Relaxed structures: In3Al2BP6

In In3Al2BP6, every P atom was replaced by As or Sb. Each began in the structure of In3Al2BP6, and the atoms and the lattice relaxed within its symmetry.

In3Al2BP6 (P3m1), unstable to distortion according to a learned potential, relaxed in optPBE-vdW (VASP):
{"group": "P3m1", "cell": {"a": 3.967, "c": 19.627}, "sites": [["Al", "1b", "1/3", "2/3", 0.1744], ["Al", "1c", "2/3", "1/3", 0.3353], ["B", "1b", "1/3", "2/3", 0.6568], ["In", "1a", 0, 0, 0.0014], ["In", "1a", 0, 0, 0.5053], ["In", "1c", "2/3", "1/3", 0.8185], ["P", "1a", 0, 0, 0.3742], ["P", "1a", 0, 0, 0.8715], ["P", "1b", "1/3", "2/3", 0.054], ["P", "1b", "1/3", "2/3", 0.5575], ["P", "1c", "2/3", "1/3", 0.2138], ["P", "1c", "2/3", "1/3", 0.6873]]}

In3Al2BAs6 (P3m1), unstable to distortion according to a learned potential, relaxed in PBEsol (VASP):
{"group": "P3m1", "cell": {"a": 4.063, "c": 20.121}, "sites": [["Al", "1b", "1/3", "2/3", 0.1735], ["Al", "1c", "2/3", "1/3", 0.3356], ["As", "1a", 0, 0, 0.375], ["As", "1a", 0, 0, 0.8713], ["As", "1b", "1/3", "2/3", 0.0524], ["As", "1b", "1/3", "2/3", 0.5568], ["As", "1c", "2/3", "1/3", 0.2134], ["As", "1c", "2/3", "1/3", 0.6884], ["B", "1b", "1/3", "2/3", 0.6588], ["In", "1a", 0, 0, 0.0005], ["In", "1a", 0, 0, 0.5052], ["In", "1c", "2/3", "1/3", 0.8191]]}

In3Al2BAs6 (P3m1), unstable to distortion according to a learned potential, relaxed in optPBE-vdW (VASP):
{"group": "P3m1", "cell": {"a": 4.136, "c": 20.445}, "sites": [["Al", "1b", "1/3", "2/3", 0.174], ["Al", "1c", "2/3", "1/3", 0.3351], ["As", "1a", 0, 0, 0.374], ["As", "1a", 0, 0, 0.8718], ["As", "1b", "1/3", "2/3", 0.0534], ["As", "1b", "1/3", "2/3", 0.5564], ["As", "1c", "2/3", "1/3", 0.2134], ["As", "1c", "2/3", "1/3", 0.6884], ["B", "1b", "1/3", "2/3", 0.6578], ["In", "1a", 0, 0, 0.0015], ["In", "1a", 0, 0, 0.5047], ["In", "1c", "2/3", "1/3", 0.8196]]}

In3Al2BSb6 (P3m1), relaxed in PBEsol (VASP):
{"group": "P3m1", "cell": {"a": 4.38, "c": 21.671}, "sites": [["Al", "1b", "1/3", "2/3", 0.1722], ["Al", "1c", "2/3", "1/3", 0.3362], ["B", "1b", "1/3", "2/3", 0.6608], ["In", "1a", 0, 0, 0.5058], ["In", "1a", 0, 0, 0.9993], ["In", "1c", "2/3", "1/3", 0.8198], ["Sb", "1a", 0, 0, 0.3764], ["Sb", "1a", 0, 0, 0.8705], ["Sb", "1b", "1/3", "2/3", 0.0498], ["Sb", "1b", "1/3", "2/3", 0.5561], ["Sb", "1c", "2/3", "1/3", 0.2129], ["Sb", "1c", "2/3", "1/3", 0.6901]]}

In3Al2BSb6 (P3m1), relaxed in optPBE-vdW (VASP):
{"group": "P3m1", "cell": {"a": 4.462, "c": 22.048}, "sites": [["Al", "1b", "1/3", "2/3", 0.1728], ["Al", "1c", "2/3", "1/3", 0.3357], ["B", "1b", "1/3", "2/3", 0.6599], ["In", "1a", 0, 0, 0.0003], ["In", "1a", 0, 0, 0.5052], ["In", "1c", "2/3", "1/3", 0.8203], ["Sb", "1a", 0, 0, 0.3754], ["Sb", "1a", 0, 0, 0.8711], ["Sb", "1b", "1/3", "2/3", 0.0508], ["Sb", "1b", "1/3", "2/3", 0.5557], ["Sb", "1c", "2/3", "1/3", 0.2128], ["Sb", "1c", "2/3", "1/3", 0.6902]]}

In3Al2BAs6 (P3m1), held on the lattice of In3Al2BP6, relaxed in r2SCAN (VASP):
{"group": "P3m1", "cell": {"a": 3.926, "c": 19.423}, "sites": [["Al", "1b", "1/3", "2/3", 0.1747], ["Al", "1c", "2/3", "1/3", 0.3354], ["As", "1a", 0, 0, 0.3737], ["As", "1a", 0, 0, 0.8719], ["As", "1b", "1/3", "2/3", 0.054], ["As", "1b", "1/3", "2/3", 0.5565], ["As", "1c", "2/3", "1/3", 0.2135], ["As", "1c", "2/3", "1/3", 0.688], ["B", "1b", "1/3", "2/3", 0.6598], ["In", "1a", 0, 0, 0.0007], ["In", "1a", 0, 0, 0.5036], ["In", "1c", "2/3", "1/3", 0.8183]]}

In3Al2BAs6 (P3m1), held on the lattice of In3Al2BP6, relaxed in PBEsol (VASP):
{"group": "P3m1", "cell": {"a": 3.909, "c": 19.379}, "sites": [["Al", "1b", "1/3", "2/3", 0.1745], ["Al", "1c", "2/3", "1/3", 0.3357], ["As", "1a", 0, 0, 0.3744], ["As", "1a", 0, 0, 0.8714], ["As", "1b", "1/3", "2/3", 0.0536], ["As", "1b", "1/3", "2/3", 0.5572], ["As", "1c", "2/3", "1/3", 0.2137], ["As", "1c", "2/3", "1/3", 0.6873], ["B", "1b", "1/3", "2/3", 0.6607], ["In", "1a", 0, 0, 0.5039], ["In", "1a", 0, 0, 0], ["In", "1c", "2/3", "1/3", 0.8175]]}

In3Al2BAs6 (P3m1), held on the lattice of In3Al2BP6, relaxed in optPBE-vdW (VASP):
{"group": "P3m1", "cell": {"a": 3.967, "c": 19.627}, "sites": [["Al", "1b", "1/3", "2/3", 0.175], ["Al", "1c", "2/3", "1/3", 0.3354], ["As", "1a", 0, 0, 0.3734], ["As", "1a", 0, 0, 0.8719], ["As", "1b", "1/3", "2/3", 0.0545], ["As", "1b", "1/3", "2/3", 0.5567], ["As", "1c", "2/3", "1/3", 0.2136], ["As", "1c", "2/3", "1/3", 0.6875], ["B", "1b", "1/3", "2/3", 0.6599], ["In", "1a", 0, 0, 0.0008], ["In", "1a", 0, 0, 0.5034], ["In", "1c", "2/3", "1/3", 0.818]]}
